Crystal record: Al3Ga2As3Sb2 (R3m)

Al3Ga2As3Sb2 was built from Ga5As3Sb2 (R3m; itself made from GaAs by substitution) by replacing 60% of the Ga by Al in an ordered pattern.

PBE: plane-wave DFT, gave the structure
PBEsol0: hybrid DFT, at the PBE geometry
MACE-MPA-0: machine-learned potential, relaxed for itself

Computing times, on virtual CPUs of a shared Intel Xeon (Granite Rapids) server
Method | k-points | One run
PBE | 8×8×8 | 5.3 min on 1 CPU
PBEsol0 | 4×4×4 | 9 min on 2 CPUs
MACE-MPA-0 | n/a | under 1 s on 1 CPU
One run is the wall time to compute the 10-atom cell from scratch, at fixed geometry with those k-points, plus any analysis of its bands, orbitals and charges, which differs between methods.

Band gap (eV): PBE gives 0.00, PBEsol0 gives 1.13
Formation energy (eV/atom): PBE gives −0.290, MACE-MPA-0 gives −0.292
Volume per atom (Å³): PBE gives 26.13, MACE-MPA-0 gives 25.85
Bulk modulus (GPa): MACE-MPA-0 gives 59

It has no band gap in PBE.

At 0 K, MACE-MPA-0 finds no imaginary vibration at the zone centre. Its PBE energy of mixing from Ga5As3Sb2 and Al5As3Sb2 in the R3m structure is +3 meV/atom.

Trigonal, R3m (No. 160, hexagonal axes), with a = 4.193 Å, c = 51.472 Å
Al 3a (0, 0, 0.9982), 3a (0, 0, 0.4033), 3a (0, 0, 0.1968)
Ga 3a (0, 0, 0.8001), 3a (0, 0, 0.6018)
As 3a (0, 0, 0.4515), 3a (0, 0, 0.8487), 3a (0, 0, 0.6501)
Sb 3a (0, 0, 0.0504), 3a (0, 0, 0.2491)